Cs2ThBr5I (I4mm)

The starting structure is a calculated one from the Alexandria database (agm005167811).

We optimised the atoms and lattice with plane-wave HSE06 in our DFT code, keeping the symmetry. We then ran r2SCAN+rVV10 (VASP) on the result. For comparison we relaxed it with r2SCAN (our DFT code) and the machine-learned potential PET-MAD-S 1.6.

Computing times, on virtual CPUs of a shared AMD EPYC server
Method | k-points | One run
HSE06 (our DFT code) | 4×4×4 | 1.7 min on 4 CPUs
r2SCAN (our DFT code) | 4×4×4 | 73 s on 1 CPU
r2SCAN+rVV10 (VASP) | 4×4×4 | not given
PBE0 (our DFT code) | 2×2×2 | 53 s on 1 CPU
PET-MAD-S 1.6 | n/a | under 1 s on 1 CPU
One run is the wall time to compute the 9-atom cell from scratch, at fixed geometry with those k-points, plus any analysis of its bands, orbitals and charges, which differs between methods. Semilocal runs correct the energies, forces and stresses of PBE0 (our DFT code) for a coarse k-mesh, and a single run's time leaves them out.

Spin-orbit coupling is left out of the properties listed below, though the crystal holds I and Th. The formation energy's elemental references include the Br2 molecule and the I2 molecule.

data_Cs2ThBr5I
_symmetry_space_group_name_H-M 'I4mm'
_symmetry_Int_Tables_number 107
_cell_length_a 8.209
_cell_length_b 8.209
_cell_length_c 11.76
_cell_angle_alpha 90
_cell_angle_beta 90
_cell_angle_gamma 90
loop_
_atom_site_label
_atom_site_fract_x
_atom_site_fract_y
_atom_site_fract_z
Br1 0 0 0.0098
Br2 0.2435 0.2435 0.2546
I1 0 0 0.5132
Cs1 0 0.5 0.4995
Th1 0 0 0.2505

Th has 5 Br at 2.83 and 1 I at 3.09 Å.

At 0 K, HSE06 finds a vibration that is very soft or unstable.

Property | Method and value
Band gap (eV) | HSE06 gives 4.86, r2SCAN gives 4.03, r2SCAN+rVV10 gives 4.12
Formation energy (eV/atom) | HSE06 gives −2.008, r2SCAN gives −2.153, PET-MAD-S 1.6 gives −2.165
Volume per atom (Å³) | HSE06 gives 44.03, r2SCAN gives 42.26, PET-MAD-S 1.6 gives 41.29
Highest TO phonon at Γ (cm⁻¹) | HSE06 gives 186, r2SCAN gives 188, PET-MAD-S 1.6 gives 180

In HSE06 the gap is direct. TASK in the program VASP has no result, as it failed a test of convergence.